Relaxed structures: TiMoN2

One point defect at a time was put into TiMoN2: N vacancy (site 2 of 4); Mo vacancy (site 2 of 2). The perfect cell has 32 atoms. Its lattice was held, and the atoms relaxed.

TiMoN2 (P3m1), relaxed in r2SCAN (VASP):
{"group": "P3m1", "cell": {"a": 2.87, "c": 11.075}, "sites": [["Mo", "1a", 0, 0, 0.2466], ["Mo", "1a", 0, 0, 0.5047], ["N", "1b", "1/3", "2/3", 0.6302], ["N", "1b", "1/3", "2/3", 0.8785], ["N", "1c", "2/3", "1/3", 0.1215], ["N", "1c", "2/3", "1/3", 0.3684], ["Ti", "1a", 0, 0, 0.7537], ["Ti", "1a", 0, 0, 0.9964]]}

A neutral N vacancy (site 2 of 4) in TiMoN2 (P3m1), 32-atom cell, relaxed in r2SCAN (VASP):
{"group": "P3m1", "cell": {"a": 5.741, "c": 11.075}, "sites": [["Mo", "1a", 0, 0, 0.4948], ["Mo", "1a", 0, 0, 0.7537], ["Mo", "3d", 0.5007, 0.0014, 0.7539], ["Mo", "3d", 0.5025, 0.005, 0.4955], ["N", "1b", "1/3", "2/3", 0.8739], ["N", "1c", "2/3", "1/3", 0.1207], ["N", "1c", "2/3", "1/3", 0.3708], ["N", "3d", 0.1668, 0.3336, 0.1207], ["N", "3d", 0.1671, 0.3341, 0.3703], ["N", "3d", 0.3305, 0.1652, 0.8809], ["N", "3d", 0.3343, 0.1672, 0.6327], ["Ti", "1a", 0, 0, 0.0039], ["Ti", "1a", 0, 0, 0.2458], ["Ti", "3d", 0.0017, 0.5008, 0.2451], ["Ti", "3d", 0.5009, 0.0017, 0.0028]]}

A neutral N vacancy (site 2 of 4) in TiMoN2 (P3m1), 32-atom cell, relaxed in PBEsol (VASP):
{"group": "P3m1", "cell": {"a": 5.69, "c": 11.025}, "sites": [["Mo", "1c", "2/3", "1/3", 0.4954], ["Mo", "1c", "2/3", "1/3", 0.7535], ["Mo", "3d", 0.1674, 0.3347, 0.7536], ["Mo", "3d", 0.1694, 0.3389, 0.4954], ["N", "1a", 0, 0, 0.8725], ["N", "1b", "1/3", "2/3", 0.1224], ["N", "1b", "1/3", "2/3", 0.3712], ["N", "3d", 0.0008, 0.5004, 0.6316], ["N", "3d", 0.332, 0.166, 0.3711], ["N", "3d", 0.3333, 0.1667, 0.1224], ["N", "3d", 0.5009, 0.0018, 0.879], ["Ti", "1c", "2/3", "1/3", 0.0039], ["Ti", "1c", "2/3", "1/3", 0.246], ["Ti", "3d", 0.1659, 0.3319, 0.2453], ["Ti", "3d", 0.1675, 0.335, 0.003]]}

A neutral Mo vacancy (site 2 of 2) in TiMoN2 (P3m1), 32-atom cell, relaxed in r2SCAN (VASP):
{"group": "P3m1", "cell": {"a": 5.741, "c": 11.075}, "sites": [["Mo", "1a", 0, 0, 0.7466], ["Mo", "3d", 0.0299, 0.515, 0.4924], ["Mo", "3d", 0.5026, 0.0052, 0.7523], ["N", "1b", "1/3", "2/3", 0.634], ["N", "1b", "1/3", "2/3", 0.8759], ["N", "1c", "2/3", "1/3", 0.12], ["N", "1c", "2/3", "1/3", 0.3766], ["N", "3d", 0.1649, 0.3298, 0.1233], ["N", "3d", 0.1735, 0.3471, 0.37], ["N", "3d", 0.3313, 0.1657, 0.8741], ["N", "3d", 0.3412, 0.1706, 0.6319], ["Ti", "1a", 0, 0, 0.0059], ["Ti", "1a", 0, 0, 0.2556], ["Ti", "3d", 0.0026, 0.5013, 0.0046], ["Ti", "3d", 0.5016, 0.0031, 0.2479]]}

A neutral Mo vacancy (site 2 of 2) in TiMoN2 (P3m1), 32-atom cell, relaxed in PBEsol (VASP):
{"group": "P3m1", "cell": {"a": 5.69, "c": 11.025}, "sites": [["Mo", "1a", 0, 0, 0.7465], ["Mo", "3d", 0.0235, 0.5118, 0.493], ["Mo", "3d", 0.5023, 0.0046, 0.7518], ["N", "1b", "1/3", "2/3", 0.6325], ["N", "1b", "1/3", "2/3", 0.8748], ["N", "1c", "2/3", "1/3", 0.1218], ["N", "1c", "2/3", "1/3", 0.3755], ["N", "3d", 0.165, 0.3299, 0.1248], ["N", "3d", 0.1729, 0.3458, 0.3708], ["N", "3d", 0.3314, 0.1657, 0.8734], ["N", "3d", 0.3402, 0.1701, 0.6311], ["Ti", "1a", 0, 0, 0.0058], ["Ti", "1a", 0, 0, 0.2553], ["Ti", "3d", 0.0018, 0.5009, 0.0046], ["Ti", "3d", 0.5003, 0.0007, 0.248]]}
